Relaxed structures from a DFT study of Na on As's site in As2Te3 (C2/m)

They can include metastable forms and reference structures, such as a clean host or a free molecule. Learned potentials proposed many of the starting structures, and made any amorphous part.

A periodic cell (As19NaTe30, charge -2), relaxed in r2SCAN+rVV10 with forces of up to 0.12 eV/Å left:
50
Lattice="-0.8559 0 9.9521 7.3066 -10.0542 0.0239 7.3066 10.0542 0.0239" pbc="T T T"
Te 12.815 0.002 0.34
Te 5.405 -5.952 0.354
Te 5.346 -1.976 0.392
Te 5.345 1.982 0.393
Te 5.408 5.96 0.356
As 10.146 -4.101 1.338
As 10.142 4.107 1.341
As 10.326 0.001 1.458
As 2.767 -1.882 1.599
As 2.765 1.889 1.594
Te 7.392 -7.973 2.74
Te 7.494 -3.9 2.693
Te 7.63 0.001 2.732
Te 7.493 3.904 2.693
Te 7.393 7.978 2.743
Te 11.11 -2.037 3.339
Te 11.108 2.039 3.341
Te 3.56 -4.003 3.392
Te 3.545 0.003 3.369
Te 3.564 4.007 3.39
As 8.33 -5.992 4.147
As 8.326 5.995 4.15
As 8.644 -2.004 4.207
As 8.641 2.005 4.206
Na 0.898 0.004 4.938
As 5.292 -1.997 5.717
As 5.292 2.004 5.719
As 5.357 -5.992 5.773
As 12.47 0.006 5.783
As 5.363 6.001 5.773
Te 2.801 -2.035 6.539
Te 2.802 2.042 6.54
Te 10.181 -4.011 6.555
Te 10.175 4.017 6.556
Te 10.048 0.002 6.671
Te 6.338 -8.057 7.209
Te 6.347 -3.95 7.225
Te 6.293 0.002 7.181
Te 6.35 3.956 7.226
Te 6.338 8.064 7.208
As 3.571 -3.963 8.597
As 10.916 -2.052 8.595
As 3.518 0.002 8.622
As 10.916 2.06 8.595
As 3.577 3.968 8.597
Te 8.358 -6.033 9.555
Te 8.421 -1.986 9.618
Te 0.991 0.001 9.623
Te 8.422 1.991 9.619
Te 8.353 6.036 9.56

A periodic cell (As19NaTe30), relaxed in r2SCAN+rVV10:
50
Lattice="-0.8559 0 9.9521 7.3066 -10.0542 0.0239 7.3066 10.0542 0.0239" pbc="T T T"
Te 12.713 0.003 0.272
Te 5.364 5.987 0.349
Te 5.366 -5.984 0.354
Te 5.269 -1.998 0.409
Te 5.27 2.003 0.401
As 2.601 -2.061 1.329
As 10.261 0.004 1.282
As 2.605 2.066 1.329
As 10.179 -4.056 1.529
As 10.18 4.058 1.531
Te 7.337 -8.02 2.727
Te 7.332 8.018 2.713
Te 7.505 -3.913 2.841
Te 7.503 3.913 2.833
Te 7.721 -0.002 2.97
Te 5.018 0.011 3.337
Te 3.518 -3.955 3.366
Te 11.092 -2.071 3.361
Te 11.09 2.07 3.36
Te 3.526 3.957 3.359
As 8.296 -6.067 4.178
As 8.285 6.067 4.175
As 8.714 -2.173 4.501
As 8.709 2.166 4.493
Na 1.072 -0.015 4.835
As 5.262 -6.01 5.731
As 5.39 -1.921 5.714
As 12.406 0.005 5.7
As 5.39 1.911 5.707
As 5.257 6.013 5.728
Te 2.884 -1.985 6.443
Te 2.886 1.98 6.435
Te 10.031 -4.088 6.57
Te 9.969 0.003 6.606
Te 10.039 4.09 6.573
Te 6.211 8.067 7.146
Te 6.212 -8.061 7.153
Te 6.29 -4.089 7.294
Te 6.38 -0.004 7.316
Te 6.288 4.095 7.291
As 10.803 -2.098 8.547
As 10.802 2.103 8.546
As 3.644 -3.986 8.612
As 3.549 -0.003 8.561
As 3.644 3.983 8.605
Te 0.977 -0.001 9.464
Te 8.332 -6.085 9.626
Te 8.327 -2.043 9.631
Te 8.325 2.049 9.63
Te 8.335 6.083 9.626

A periodic cell (As19NaTe30, charge +2), relaxed in r2SCAN+rVV10:
50
Lattice="-0.8559 0 9.9521 7.3066 -10.0542 0.0239 7.3066 10.0542 0.0239" pbc="T T T"
Te 5.421 -2.051 0.243
Te 5.396 -6.078 0.26
Te 12.589 -0.094 0.377
Te 5.401 2.035 0.463
Te 5.418 6.08 0.47
As 2.961 -1.859 1.228
As 2.806 2.08 1.287
As 10.16 -4.09 1.448
As 10 -0.145 1.388
As 10.236 4.002 1.505
Te 7.179 -7.915 2.176
Te 7.37 -4.059 2.564
Te 7.379 -0.064 2.69
Te 7.592 4.012 2.956
Te 0.587 -0.491 3.219
Te 3.868 -4.079 3.349
Te 10.978 1.884 3.332
Te 10.788 -2.103 3.387
Te 3.29 -0.06 3.405
Te 3.426 3.95 3.402
As 8.172 -6.161 3.98
As 8.31 -2.099 4.174
As 8.513 1.855 4.227
As 8.885 5.685 4.611
As 5.112 -5.996 5.384
As 5.426 -1.968 5.713
As 12.367 -0.031 5.765
As 5.686 2.008 5.818
As 5.497 6.034 5.792
Na 0.955 0.2 6.096
Te 9.92 3.976 6.416
Te 10.29 -4.121 6.546
Te 2.944 -2.037 6.524
Te 3.175 2.148 6.533
Te 9.924 -0.122 6.637
Te 6.265 -4.138 6.989
Te 6.005 -7.974 7.093
Te 6.554 4.069 7.341
Te 6.24 8.074 7.329
Te 6.46 -0.051 7.356
As 3.525 -3.991 8.453
As 3.771 0.149 8.541
As 10.803 -2.132 8.554
As 3.725 4.108 8.586
As 10.756 1.841 8.704
Te 1.181 0.049 9.445
Te 8.445 -6.054 9.456
Te 8.285 -2.158 9.58
Te 8.372 6.009 9.569
Te 8.259 1.968 9.73

A periodic cell (As19NaTe30, charge +1, net moment 1 μB), relaxed in r2SCAN+rVV10:
50
Lattice="-0.8559 0 9.9521 7.3066 -10.0542 0.0239 7.3066 10.0542 0.0239" pbc="T T T"
Te 12.717 0.001 0.241
Te 5.364 -5.998 0.343
Te 5.367 6.001 0.338
Te 5.276 2.003 0.443
Te 5.268 -1.997 0.455
As 2.604 -2.061 1.325
As 10.286 -0.001 1.296
As 2.615 2.065 1.323
As 10.186 -4.054 1.556
As 10.178 4.053 1.558
Te 7.262 -7.984 2.638
Te 7.246 7.984 2.632
Te 7.461 -3.917 2.796
Te 7.452 3.914 2.795
Te 7.713 -0.004 2.94
Te 3.464 -3.934 3.416
Te 11.05 -2.059 3.369
Te 5.023 0.009 3.355
Te 11.05 2.065 3.373
Te 3.477 3.935 3.41
As 8.222 -6.073 4.163
As 8.205 6.073 4.163
As 8.65 -2.171 4.468
As 8.647 2.162 4.462
Na 0.989 -0.002 4.81
As 5.3 -5.998 5.746
As 5.483 -1.905 5.725
As 12.424 0.008 5.703
As 5.487 1.889 5.719
As 5.298 6 5.747
Te 2.95 -1.95 6.437
Te 2.958 1.95 6.434
Te 10.055 -4.104 6.57
Te 9.972 0.003 6.596
Te 10.058 4.106 6.573
Te 6.235 8.079 7.148
Te 6.239 -8.068 7.156
Te 6.338 -4.077 7.31
Te 6.341 4.08 7.304
Te 6.44 -0.009 7.362
As 10.792 -2.097 8.528
As 10.791 2.102 8.531
As 3.633 -3.97 8.613
As 3.6 -0.003 8.596
As 3.638 3.969 8.606
Te 0.994 -0.001 9.454
Te 8.351 -6.081 9.624
Te 8.349 6.08 9.623
Te 8.332 -2.072 9.657
Te 8.328 2.071 9.657

A periodic cell (As19NaTe30, charge -2), relaxed in r2SCAN+rVV10:
50
Lattice="-0.8559 0 9.9521 7.3066 -10.0542 0.0239 7.3066 10.0542 0.0239" pbc="T T T"
Te 5.401 -6.088 0.364
Te 5.434 -2.078 0.386
Te 5.433 2.086 0.399
Te 5.395 6.09 0.371
Te 12.639 0 0.504
As 10.08 -0.001 1.341
As 2.884 -1.97 1.384
As 2.88 1.97 1.386
As 10.159 -4.029 1.487
As 10.17 4.023 1.48
Te 7.309 0.002 2.516
Te 7.46 -4.113 2.707
Te 7.471 4.108 2.708
Te 7.588 -8.026 3.009
Te 7.592 8.02 3.006
Te 3.765 -4.138 3.393
Te 10.802 -1.957 3.398
Te 3.811 -0.001 3.358
Te 10.812 1.951 3.395
Te 3.758 4.133 3.384
As 8.278 -1.991 4.083
As 8.288 1.988 4.085
As 8.657 -6.05 4.444
As 1.392 -0.005 4.412
As 8.66 6.043 4.445
As 5.122 -2.043 5.551
As 5.126 2.049 5.561
As 5.287 -6.032 5.782
As 5.304 6.03 5.801
As 12.788 -0.006 5.901
Te 2.649 -2.115 6.477
Te 10.264 -0.001 6.545
Te 2.646 2.122 6.468
Te 10.146 -3.954 6.641
Te 10.136 3.949 6.64
Te 6.219 0 6.894
Te 6.261 -3.967 7.156
Te 6.262 3.958 7.178
Te 6.383 -8.008 7.349
Te 6.391 8.006 7.362
Na 3.562 0.016 8.434
As 3.641 -4.067 8.644
As 10.879 -1.981 8.609
As 10.882 1.979 8.602
As 3.635 4.07 8.652
Te 8.344 -2.006 9.54
Te 8.346 2.001 9.542
Te 8.385 -6.053 9.649
Te 8.395 6.05 9.646
Te 0.888 -0.001 9.826

A periodic cell (As19NaTe30), relaxed in r2SCAN+rVV10:
50
Lattice="-0.8559 0 9.9521 7.3066 -10.0542 0.0239 7.3066 10.0542 0.0239" pbc="T T T"
Te 5.44 -2.063 0.343
Te 5.396 -6.132 0.413
Te 5.351 6.056 0.355
Te 12.745 -0.064 0.501
Te 5.699 2.366 0.816
As 2.874 -1.916 1.312
As 10.068 -3.988 1.391
As 10.201 -0.059 1.397
As 10.142 3.83 1.41
As 2.87 2.098 1.522
Te 7.375 -0.14 2.593
Te 7.286 3.768 2.632
Te 7.406 -4.093 2.663
Te 7.593 -8.029 2.839
Te 7.639 7.992 3.005
Te 3.799 0.016 3.353
Te 10.84 1.91 3.412
Te 3.58 4.108 3.374
Te 3.9 -4.095 3.509
Te 10.855 -2.072 3.454
As 8.318 1.8 4.149
As 8.324 -2.088 4.154
As 8.481 -6.046 4.401
As 1.373 0.062 4.376
As 8.854 6.316 4.642
As 5.009 2.021 5.43
As 5.082 -2.099 5.491
As 5.114 -5.953 5.624
As 5.429 6.088 5.763
As 12.778 -0.045 5.852
Te 2.534 2.075 6.408
Te 2.565 -2.045 6.491
Te 10.249 -0.046 6.563
Te 10.22 -3.996 6.655
Te 10.041 3.91 6.699
Te 6.143 0.057 6.841
Te 6.24 3.935 7.042
Te 6.213 -3.996 7.059
Te 6.319 -8.01 7.221
Te 6.41 8.019 7.395
As 10.989 1.953 8.519
As 3.567 4.214 8.531
As 10.938 -1.953 8.638
Na 3.734 0.298 8.604
As 3.647 -4.124 8.722
Te 8.364 -1.971 9.519
Te 8.354 -6.024 9.61
Te 8.442 1.922 9.59
Te 8.403 5.986 9.67
Te 0.978 0.007 9.773

A periodic cell (As19NaTe30, charge +1, net moment 1 μB), relaxed in r2SCAN+rVV10:
50
Lattice="-0.8559 0 9.9521 7.3066 -10.0542 0.0239 7.3066 10.0542 0.0239" pbc="T T T"
Te 12.723 -0.001 0.239
Te 5.381 -5.996 0.335
Te 5.383 5.99 0.329
Te 5.26 -2.012 0.43
Te 5.268 2.019 0.418
As 2.604 -2.072 1.317
As 10.278 -0.006 1.269
As 2.614 2.071 1.318
As 10.196 -4.043 1.535
As 10.192 4.039 1.539
Te 7.284 -7.974 2.637
Te 7.267 7.963 2.628
Te 7.501 -3.913 2.797
Te 7.501 3.904 2.806
Te 7.731 -0.002 2.948
Te 5.025 0.007 3.296
Te 3.489 -3.944 3.39
Te 11.074 -2.063 3.359
Te 11.077 2.062 3.357
Te 3.503 3.949 3.386
As 8.259 -6.066 4.154
As 8.246 6.063 4.156
As 8.682 -2.174 4.477
As 8.691 2.164 4.487
Na 1.169 -0.018 4.639
As 5.272 -5.999 5.717
As 5.43 -1.92 5.703
As 12.448 0.006 5.68
As 5.433 1.901 5.693
As 5.273 5.997 5.716
Te 2.906 -1.954 6.444
Te 2.911 1.943 6.428
Te 10.043 -4.094 6.562
Te 9.994 0.001 6.587
Te 10.043 4.095 6.566
Te 6.233 -8.056 7.13
Te 6.231 8.061 7.124
Te 6.311 -4.077 7.276
Te 6.409 -0.008 7.309
Te 6.315 4.078 7.27
As 10.818 -2.09 8.514
As 10.814 2.087 8.515
As 3.638 -3.987 8.606
As 3.583 -0.003 8.587
As 3.646 3.978 8.587
Te 0.993 0 9.457
Te 8.356 -6.081 9.609
Te 8.345 -2.058 9.636
Te 8.342 2.056 9.639
Te 8.348 6.075 9.61

A periodic cell (As19NaTe30), relaxed in r2SCAN+rVV10:
50
Lattice="-0.8559 0 9.9521 7.3066 -10.0542 0.0239 7.3066 10.0542 0.0239" pbc="T T T"
Te 12.711 -0.041 0.289
Te 5.36 -6.044 0.367
Te 5.26 -2.01 0.437
Te 5.313 1.98 0.413
Te 5.387 5.95 0.372
As 10.268 -0.157 1.306
As 2.648 2.04 1.326
As 2.577 -2.071 1.358
As 10.169 -4.14 1.467
As 10.177 4.015 1.581
Te 7.353 -8.067 2.699
Te 7.448 -3.984 2.703
Te 7.337 8.012 2.763
Te 7.722 0.008 2.963
Te 7.554 3.88 2.96
Te 3.542 -3.959 3.376
Te 11.015 -2.125 3.356
Te 5.012 -0.052 3.359
Te 11.158 2.026 3.409
Te 3.503 3.929 3.369
As 8.257 -6.079 4.13
As 8.323 6.076 4.227
As 8.573 -2.191 4.348
As 8.832 2.201 4.661
Na 1.022 0.014 4.894
As 5.203 -6.068 5.686
As 5.389 -1.983 5.733
As 12.366 -0.036 5.684
As 5.443 1.844 5.705
As 5.336 5.955 5.765
Te 2.945 1.968 6.445
Te 2.886 -1.998 6.469
Te 10.113 -4.129 6.568
Te 9.94 -0.065 6.626
Te 9.974 4.074 6.585
Te 6.19 -8.102 7.101
Te 6.225 8.047 7.158
Te 6.25 -4.174 7.287
Te 6.387 -0.066 7.34
Te 6.352 4.023 7.33
As 10.848 -2.168 8.53
As 3.564 -0.026 8.57
As 10.753 2.025 8.579
As 3.705 3.953 8.58
As 3.641 -4.008 8.678
Te 0.988 -0.019 9.458
Te 8.371 -6.134 9.586
Te 8.353 -2.11 9.605
Te 8.301 1.989 9.688
Te 8.329 6.047 9.687

A periodic cell (As19NaTe30, charge -2), relaxed in r2SCAN+rVV10:
50
Lattice="-0.8559 0 9.9521 7.3066 -10.0542 0.0239 7.3066 10.0542 0.0239" pbc="T T T"
Te 5.378 -5.976 0.353
Te 5.324 -1.995 0.403
Te 12.752 0.004 0.366
Te 5.321 2.002 0.405
Te 5.38 5.985 0.36
As 10.104 4.124 1.341
As 10.111 -4.11 1.352
As 10.263 0.004 1.453
As 2.742 -1.877 1.637
As 2.729 1.9 1.614
Te 7.452 -3.925 2.684
Te 7.545 0 2.685
Te 7.451 3.932 2.676
Te 7.378 -7.988 2.752
Te 7.378 7.995 2.758
Te 11.025 -2.023 3.348
Te 11.026 2.024 3.349
Te 3.525 -4.016 3.405
Te 3.487 0.013 3.425
Te 3.524 4.021 3.403
As 8.297 -5.995 4.165
As 8.553 -1.985 4.188
As 8.551 1.991 4.18
As 8.295 5.999 4.166
Na 0.854 0.005 4.999
As 5.285 -2.004 5.745
As 5.342 -6.002 5.776
As 12.421 0.011 5.765
As 5.295 2.015 5.764
As 5.351 6.011 5.786
Te 10.168 -4.017 6.56
Te 2.796 -2.03 6.565
Te 9.998 0.002 6.649
Te 2.802 2.039 6.57
Te 10.163 4.025 6.558
Te 6.302 -8.067 7.211
Te 6.342 -3.973 7.249
Te 6.286 -0.004 7.239
Te 6.299 8.084 7.218
Te 6.35 3.984 7.269
As 3.552 -3.957 8.595
As 10.858 -2.047 8.591
As 10.867 2.064 8.594
As 3.558 3.97 8.602
As 3.526 0.004 8.677
Te 8.346 -6.037 9.549
Te 8.36 -1.991 9.614
Te 8.366 1.998 9.613
Te 8.341 6.047 9.552
Te 0.993 0.003 9.652

A periodic cell (As39NaTe60), relaxed in r2SCAN+rVV10:
100
Lattice="-14.6132 0 -0.0479 -6.4507 10.0542 -9.9761 -6.4507 -10.0542 -9.9761" pbc="T T T"
Te -14.863 0.003 -19.574
As -17.369 0.002 -18.705
Te -12.645 -2.101 -17.095
Te -20.032 -0.002 -17.077
Te -12.655 2.114 -17.092
Te -16.477 -2.039 -16.592
Te -16.488 2.032 -16.595
Te -22.788 -0.003 -16.547
As -11.639 -4.041 -15.624
As -11.649 4.05 -15.62
As -18.849 -2.19 -15.421
As -18.866 2.18 -15.435
Na -11.99 0.008 -14.923
As -15.157 -4.014 -14.471
As -15.166 4.001 -14.478
As -22.264 -1.981 -14.374
As -15.235 -0.01 -14.446
As -22.264 1.974 -14.38
Te -17.613 -4.049 -13.43
Te -10.103 -1.994 -13.378
Te -10.101 1.996 -13.377
Te -17.617 4.044 -13.428
Te -10.187 -6.04 -13.309
Te -17.641 -0.002 -13.35
Te -10.182 6.038 -13.308
Te -14.063 -2.012 -12.954
Te -14.066 2.005 -12.957
Te -14.057 -6.016 -12.911
Te -14.054 6.005 -12.92
Te -21.24 -0.001 -12.801
Te -21.262 -4.116 -12.74
Te -21.257 4.113 -12.742
As -9.344 -7.991 -11.417
As -16.591 -6.121 -11.395
As -9.263 -4.044 -11.352
As -16.679 -2.026 -11.425
As -9.298 0.001 -11.442
As -16.677 2.021 -11.429
As -9.254 4.044 -11.356
As -16.575 6.111 -11.404
As -9.342 7.991 -11.417
Te -11.882 -8.02 -10.379
Te -11.844 -0.001 -10.402
Te -11.855 3.998 -10.351
Te -11.879 8.008 -10.38
Te -19.147 -6.12 -10.256
Te -11.861 -4.001 -10.349
Te -19.175 -2.055 -10.325
Te -19.173 2.053 -10.326
Te -19.137 6.109 -10.264
Te -15.651 -8.013 -9.686
Te -15.655 -4.021 -9.689
Te -15.695 0.002 -9.742
Te -15.645 4.018 -9.695
Te -15.644 8.011 -9.691
Te -8.386 -6.024 -9.625
Te -8.346 -2.011 -9.647
Te -8.344 2.01 -9.647
Te -8.379 6.026 -9.624
As -10.934 -5.983 -8.578
As -10.896 -1.997 -8.633
As -18.206 0.007 -8.597
As -10.893 2.001 -8.632
As -18.141 4.027 -8.551
As -10.928 5.985 -8.579
As -18.315 7.998 -8.55
As -18.315 -7.997 -8.536
As -18.151 -4.016 -8.549
Te -13.526 -1.982 -7.173
Te -13.526 1.98 -7.176
Te -13.53 -5.972 -7.068
Te -6.193 -3.965 -7.113
Te -6.198 0.005 -7.109
Te -6.187 3.975 -7.116
Te -13.525 5.971 -7.063
Te -10.001 -3.996 -6.673
Te -17.28 -1.999 -6.675
Te -9.986 -0.001 -6.65
Te -17.276 1.997 -6.676
Te -9.995 3.99 -6.673
Te -17.302 -6.026 -6.622
Te -17.291 6.025 -6.623
As -12.447 0 -5.663
As -12.437 -3.945 -5.616
As -5.115 -1.985 -5.595
As -5.113 1.998 -5.597
As -12.435 3.943 -5.621
As -8.662 -1.995 -4.413
As -15.904 -0.001 -4.375
As -8.665 1.984 -4.409
As -15.873 -4.025 -4.346
As -15.879 4.025 -4.347
Te -11.095 -1.997 -3.373
Te -3.753 -0.001 -3.368
Te -11.098 1.989 -3.367
Te -7.557 -0.007 -2.901
Te -14.849 -1.989 -2.847
Te -14.854 1.986 -2.844
As -10.174 -0.004 -1.369
Te -12.739 -0.004 -0.309

A periodic cell (As39NaTe60, charge -2), relaxed in r2SCAN+rVV10:
100
Lattice="-14.6132 0 -0.0479 -6.4507 10.0542 -9.9761 -6.4507 -10.0542 -9.9761" pbc="T T T"
Te -14.781 0.005 -19.609
As -17.347 0.008 -18.504
Te -12.728 -2.123 -17.103
Te -19.904 0.013 -17.078
Te -12.72 2.148 -17.094
Te -16.391 -2.028 -16.608
Te -23.774 -0.009 -16.626
Te -16.39 2.026 -16.611
As -11.691 -4.032 -15.628
As -18.825 -2.002 -15.563
As -18.82 2.036 -15.557
As -11.687 4.055 -15.609
Na -11.927 0.003 -15.019
As -15.116 -4.062 -14.365
As -22.444 -2.026 -14.406
As -15.22 -0.018 -14.41
As -22.436 2.008 -14.395
As -15.124 4.036 -14.385
Te -17.558 -4.031 -13.358
Te -17.563 4.025 -13.378
Te -10.233 -6.038 -13.296
Te -10.242 -2.022 -13.296
Te -17.621 -0.002 -13.339
Te -10.232 2.026 -13.295
Te -10.228 6.049 -13.291
Te -21.344 -4.018 -12.871
Te -14.068 -2.019 -12.881
Te -21.35 -0.016 -12.904
Te -14.069 1.993 -12.893
Te -21.33 4.004 -12.864
Te -14.027 -6.06 -12.842
Te -14.044 6.041 -12.848
As -9.312 -8.057 -11.35
As -16.685 -6.12 -11.36
As -9.333 -4.06 -11.379
As -16.674 -2.061 -11.396
As -9.335 -0.008 -11.415
As -16.669 2.026 -11.401
As -9.325 4.044 -11.373
As -16.704 6.094 -11.365
As -9.321 8.043 -11.355
Te -11.854 -8.048 -10.283
Te -19.2 -6.018 -10.337
Te -11.879 -4.016 -10.313
Te -19.185 -2.004 -10.299
Te -11.869 0.006 -10.324
Te -19.184 1.995 -10.311
Te -11.876 4.023 -10.315
Te -19.222 6.017 -10.338
Te -11.862 8.057 -10.291
Te -15.693 -4.041 -9.67
Te -8.37 -2.003 -9.652
Te -15.678 0.002 -9.684
Te -15.704 4.041 -9.681
Te -15.704 -8.04 -9.622
Te -8.347 -5.999 -9.648
Te -8.369 2.008 -9.649
Te -8.36 6.011 -9.643
Te -15.714 8.023 -9.631
As -10.893 -5.994 -8.577
As -18.241 -4.056 -8.621
As -10.898 -1.986 -8.585
As -18.182 0.013 -8.571
As -10.896 2.019 -8.581
As -18.251 4.073 -8.631
As -10.904 6.025 -8.583
As -18.307 -8.128 -8.387
As -18.312 8.151 -8.383
Te -13.488 -6.018 -7.094
Te -6.211 -3.938 -7.094
Te -13.526 -2 -7.123
Te -6.207 0.004 -7.084
Te -13.527 2.026 -7.129
Te -6.224 3.958 -7.114
Te -13.499 6.043 -7.098
Te -17.35 -6.036 -6.628
Te -9.984 -3.998 -6.632
Te -17.279 -2.013 -6.631
Te -10.006 0.005 -6.638
Te -17.286 2.016 -6.639
Te -9.991 4.01 -6.635
Te -17.357 6.031 -6.646
As -12.409 -3.985 -5.587
As -5.117 -1.981 -5.583
As -12.45 0.016 -5.635
As -5.127 2.009 -5.597
As -12.419 4.02 -5.596
As -15.96 -4.022 -4.383
As -15.975 -0.007 -4.419
As -15.964 4.006 -4.386
As -8.677 -2.001 -4.341
As -8.677 1.985 -4.336
Te -11.134 -2 -3.358
Te -11.131 2.008 -3.352
Te -3.777 0.007 -3.301
Te -14.87 -2.009 -2.893
Te -14.864 2.002 -2.9
Te -7.583 -0.008 -2.842
As -10.233 -0.012 -1.275
Te -12.776 0.004 -0.259

A periodic cell (As39NaTe60), relaxed in r2SCAN+rVV10:
100
Lattice="-14.6132 0 -0.0479 -6.4507 10.0542 -9.9761 -6.4507 -10.0542 -9.9761" pbc="T T T"
Te -14.854 0 -19.575
As -17.364 -0.009 -18.714
Te -12.632 -2.078 -17.078
Te -20.028 -0.017 -17.08
Te -12.631 2.106 -17.074
Te -16.528 -2.026 -16.601
Te -16.447 2.034 -16.581
Te -22.781 -0.04 -16.543
As -11.63 -4.033 -15.622
As -11.617 4.04 -15.614
As -18.941 -2.119 -15.529
As -18.76 2.288 -15.33
Na -11.98 0.01 -14.91
As -15.143 3.974 -14.518
As -15.142 -4.037 -14.413
As -22.241 -2.011 -14.35
As -15.228 -0.034 -14.43
As -22.261 1.939 -14.398
Te -17.591 4.058 -13.464
Te -17.574 -4.05 -13.357
Te -10.083 -2.002 -13.366
Te -10.08 1.982 -13.367
Te -10.17 -6.03 -13.295
Te -17.625 -0.013 -13.33
Te -10.157 6.041 -13.301
Te -14.068 1.988 -12.972
Te -14.033 -6.027 -12.887
Te -14.05 -2.025 -12.923
Te -14.049 5.997 -12.924
Te -21.235 -0.019 -12.8
Te -21.236 4.094 -12.754
Te -21.249 -4.128 -12.724
As -9.335 -7.995 -11.396
As -16.578 -6.097 -11.401
As -16.66 -2.051 -11.413
As -9.277 -0.012 -11.436
As -16.656 1.974 -11.413
As -9.235 4.032 -11.36
As -16.541 6.128 -11.37
As -9.319 7.98 -11.419
As -9.243 -4.052 -11.341
Te -11.827 0.006 -10.398
Te -11.863 8.016 -10.387
Te -11.881 -8.005 -10.349
Te -11.848 -4.001 -10.325
Te -19.16 -2.055 -10.308
Te -19.159 2.041 -10.323
Te -11.839 4.006 -10.345
Te -19.133 6.115 -10.255
Te -19.121 -6.11 -10.247
Te -15.641 -8.027 -9.672
Te -15.624 -4.011 -9.685
Te -15.673 0.012 -9.724
Te -15.633 4.02 -9.698
Te -15.631 8.004 -9.691
Te -8.362 -6.035 -9.61
Te -8.322 -2.011 -9.643
Te -8.331 2.015 -9.648
Te -8.365 6.03 -9.624
As -10.924 -5.966 -8.562
As -10.878 -1.981 -8.636
As -18.193 0.019 -8.583
As -10.882 2.018 -8.631
As -18.136 4.036 -8.56
As -10.918 5.993 -8.587
As -18.277 -7.986 -8.536
As -18.131 -4.003 -8.537
As -18.315 8.001 -8.541
Te -13.499 -1.947 -7.167
Te -13.515 1.999 -7.173
Te -6.157 -3.97 -7.095
Te -6.177 0.004 -7.102
Te -6.183 3.983 -7.114
Te -13.535 5.969 -7.115
Te -13.483 -5.958 -7.017
Te -9.969 -3.972 -6.68
Te -17.259 -1.992 -6.681
Te -9.966 0.013 -6.651
Te -17.268 2.001 -6.677
Te -10 4.004 -6.669
Te -17.274 -6.03 -6.615
Te -17.295 6.01 -6.624
As -12.416 0.032 -5.662
As -12.393 -3.896 -5.615
As -5.089 -1.979 -5.592
As -5.105 2.012 -5.607
As -12.441 3.975 -5.641
As -8.649 -1.994 -4.397
As -15.896 -0.002 -4.357
As -8.649 1.979 -4.386
As -15.849 -4.03 -4.332
As -15.869 4.008 -4.332
Te -11.076 -1.989 -3.368
Te -3.744 0.002 -3.357
Te -11.072 2.003 -3.347
Te -7.55 -0.001 -2.882
Te -14.832 -1.985 -2.834
Te -14.849 1.982 -2.825
As -10.155 0.012 -1.359
Te -12.721 0.003 -0.291

A periodic cell (As19NaTe30), relaxed in r2SCAN+rVV10:
50
Lattice="-0.8559 0 9.9521 7.3066 -10.0542 0.0239 7.3066 10.0542 0.0239" pbc="T T T"
Te 5.49 -5.998 0.335
Te 12.704 0.047 0.33
Te 5.32 -2 0.447
Te 5.448 2.09 0.417
Te 5.639 6.262 0.541
As 10.22 -4.016 1.41
As 2.66 -2.137 1.39
As 10.148 -0.07 1.421
As 2.865 2.098 1.544
As 10.289 3.972 1.474
Te 7.22 7.548 2.5
Te 7.499 -3.944 2.573
Te 7.465 -7.955 2.708
Te 7.555 0.062 2.728
Te 7.654 3.921 2.948
Te 3.811 -3.964 3.399
Te 10.899 -1.982 3.404
Te 11.175 2.007 3.362
Te 3.566 4.145 3.412
Te 3.685 0.148 3.66
As 8.322 -5.957 4.154
As 8.417 -2.013 4.189
As 8.711 1.916 4.326
As 8.74 5.758 4.503
Na 0.83 -0.033 4.88
As 5.06 1.666 5.317
As 5.075 -5.952 5.544
As 5.122 -2.018 5.641
As 12.374 0.12 5.702
As 5.427 6.108 5.782
Te 10.199 -3.958 6.538
Te 9.839 4.11 6.531
Te 2.697 -1.937 6.706
Te 9.937 0.04 6.698
Te 2.831 2.153 6.654
Te 6.152 -7.92 7.045
Te 6.245 -0.018 7.019
Te 6.205 -4.038 7.072
Te 6.39 4.159 7.211
Te 6.27 8.264 7.182
As 10.826 -1.91 8.487
As 3.764 3.906 8.482
As 3.642 -3.97 8.575
As 3.614 -0.007 8.735
As 10.911 1.987 8.713
Te 8.497 -6.03 9.616
Te 8.332 -1.94 9.571
Te 8.414 6.051 9.639
Te 1.079 0.073 9.71
Te 8.37 2.098 9.698

A periodic cell (As19NaTe30), relaxed in r2SCAN+rVV10:
50
Lattice="-0.8559 0 9.9521 7.3066 -10.0542 0.0239 7.3066 10.0542 0.0239" pbc="T T T"
Te 12.702 0.072 0.323
Te 5.375 -6.013 0.385
Te 5.411 1.994 0.415
Te 5.517 6.069 0.354
Te 5.337 -2.003 0.475
As 2.603 -2.11 1.344
As 10.29 -4.009 1.409
As 10.183 0.032 1.379
As 2.719 2.154 1.395
As 10.116 4.012 1.468
Te 7.389 -7.885 2.625
Te 7.507 -3.916 2.628
Te 7.485 0.008 2.654
Te 7.387 3.935 2.652
Te 7.387 8.052 2.768
Te 3.481 -4.059 3.29
Te 10.913 2.07 3.329
Te 11.005 -1.957 3.382
Te 3.575 3.957 3.441
As 8.336 -5.948 4.14
Te 3.89 -0.334 4.084
As 8.262 5.997 4.14
As 8.493 -1.979 4.163
As 8.428 2.004 4.181
Na 0.853 0.231 4.889
As 5.128 1.699 5.567
As 5.421 6.048 5.748
As 5.357 -5.993 5.828
As 5.659 -2.113 5.804
As 12.475 -0.007 5.762
Te 3.041 -2.001 6.246
Te 10.227 -4.054 6.596
Te 10.02 -0.009 6.629
Te 10.135 4.099 6.559
Te 2.793 2.05 6.714
Te 6.344 4.023 7.15
Te 6.252 -8.07 7.243
Te 6.381 -0.006 7.237
Te 6.363 8.137 7.191
Te 6.423 -4.145 7.458
As 10.766 2.005 8.507
As 3.807 4.034 8.485
As 10.974 -2.041 8.602
As 3.677 -4.033 8.712
As 3.605 0.056 8.7
Te 8.476 -6.044 9.616
Te 8.448 -2.077 9.621
Te 1.014 0.043 9.561
Te 8.284 1.981 9.559
Te 8.354 6.076 9.559
